Relaxed structures: CaF2

A uniaxial stress strained CaF2 along [001]. Positive strain is tensile. The atoms and the rest of the lattice relaxed, so that the only stress is the imposed one.

CaF2 (Fm-3m), relaxed in PBEsol+D3(BJ) (Quantum ESPRESSO):
{"group": "Fm-3m", "cell": {"a": 5.381}, "sites": [["Ca", "4a", 0, 0, 0], ["F", "8c", 0.25, 0.25, 0.25]]}

CaF2 (Fm-3m), relaxed in PBE+D3 (CP2K):
{"group": "Fm-3m", "cell": {"a": 5.491}, "sites": [["Ca", "4a", 0, 0, 0], ["F", "8c", 0.25, 0.25, 0.25]]}

CaF2 (Fm-3m), +0.5% uniaxial strain along [001], relaxed in PBEsol (VASP):
{"group": "I4/mmm", "cell": {"a": 3.833, "c": 5.454}, "sites": [["Ca", "2a", 0, 0, 0], ["F", "4d", 0, 0.5, 0.25]]}

CaF2 (Fm-3m), +0.5% uniaxial strain along [001], relaxed in PBEsol+D3(BJ) (Quantum ESPRESSO):
{"group": "I4/mmm", "cell": {"a": 3.801, "c": 5.408}, "sites": [["Ca", "2a", 0, 0, 0], ["F", "4d", 0, 0.5, 0.25]]}

CaF2 (Fm-3m), +0.5% uniaxial strain along [001], relaxed in r2SCAN (GPAW):
{"group": "I4/mmm", "cell": {"a": 3.835, "c": 5.456}, "sites": [["Ca", "2a", 0, 0, 0], ["F", "4d", 0, 0.5, 0.25]]}

CaF2 (Fm-3m), +0.5% uniaxial strain along [001], relaxed in PBE+D3 (CP2K):
{"group": "I4/mmm", "cell": {"a": 3.879, "c": 5.518}, "sites": [["Ca", "2a", 0, 0, 0], ["F", "4d", 0, 0.5, 0.25]]}

CaF2 (Fm-3m), +1% uniaxial strain along [001], relaxed in PBEsol (VASP):
{"group": "I4/mmm", "cell": {"a": 3.829, "c": 5.481}, "sites": [["Ca", "2a", 0, 0, 0], ["F", "4d", 0, 0.5, 0.25]]}

CaF2 (Fm-3m), +1% uniaxial strain along [001], relaxed in PBEsol+D3(BJ) (Quantum ESPRESSO):
{"group": "I4/mmm", "cell": {"a": 3.796, "c": 5.435}, "sites": [["Ca", "2a", 0, 0, 0], ["F", "4d", 0, 0.5, 0.25]]}

CaF2 (Fm-3m), +1% uniaxial strain along [001], relaxed in r2SCAN (GPAW):
{"group": "I4/mmm", "cell": {"a": 3.83, "c": 5.484}, "sites": [["Ca", "2a", 0, 0, 0], ["F", "4d", 0, 0.5, 0.25]]}

CaF2 (Fm-3m), +1% uniaxial strain along [001], relaxed in PBE+D3 (CP2K):
{"group": "I4/mmm", "cell": {"a": 3.875, "c": 5.546}, "sites": [["Ca", "2a", 0, 0, 0], ["F", "4d", 0, 0.5, 0.25]]}

CaF2 (Fm-3m), +1.5% uniaxial strain along [001], relaxed in PBEsol (VASP):
{"group": "I4/mmm", "cell": {"a": 3.825, "c": 5.508}, "sites": [["Ca", "2a", 0, 0, 0], ["F", "4d", 0, 0.5, 0.25]]}

CaF2 (Fm-3m), +1.5% uniaxial strain along [001], relaxed in PBEsol+D3(BJ) (Quantum ESPRESSO):
{"group": "I4/mmm", "cell": {"a": 3.792, "c": 5.462}, "sites": [["Ca", "2a", 0, 0, 0], ["F", "4d", 0, 0.5, 0.25]]}

CaF2 (Fm-3m), +1.5% uniaxial strain along [001], relaxed in r2SCAN (GPAW):
{"group": "I4/mmm", "cell": {"a": 3.826, "c": 5.511}, "sites": [["Ca", "2a", 0, 0, 0], ["F", "4d", 0, 0.5, 0.25]]}

CaF2 (Fm-3m), +1.5% uniaxial strain along [001], relaxed in PBE+D3 (CP2K):
{"group": "I4/mmm", "cell": {"a": 3.871, "c": 5.573}, "sites": [["Ca", "2a", 0, 0, 0], ["F", "4d", 0, 0.5, 0.25]]}

CaF2 (Fm-3m), +1.5% uniaxial strain along [001], other dimensions held, relaxed in PBEsol (VASP):
{"group": "I4/mmm", "cell": {"a": 3.837, "c": 5.508}, "sites": [["Ca", "2a", 0, 0, 0], ["F", "4d", 0, 0.5, 0.25]]}

CaF2 (Fm-3m), +1.5% uniaxial strain along [001], other dimensions held, relaxed in PBEsol+D3(BJ) (Quantum ESPRESSO):
{"group": "I4/mmm", "cell": {"a": 3.805, "c": 5.462}, "sites": [["Ca", "2a", 0, 0, 0], ["F", "4d", 0, 0.5, 0.25]]}

CaF2 (Fm-3m), +1.5% uniaxial strain along [001], other dimensions held, relaxed in r2SCAN (GPAW):
{"group": "I4/mmm", "cell": {"a": 3.839, "c": 5.511}, "sites": [["Ca", "2a", 0, 0, 0], ["F", "4d", 0, 0.5, 0.25]]}

CaF2 (Fm-3m), +1.5% uniaxial strain along [001], other dimensions held, relaxed in PBE+D3 (CP2K):
{"group": "I4/mmm", "cell": {"a": 3.883, "c": 5.573}, "sites": [["Ca", "2a", 0, 0, 0], ["F", "4d", 0, 0.5, 0.25]]}
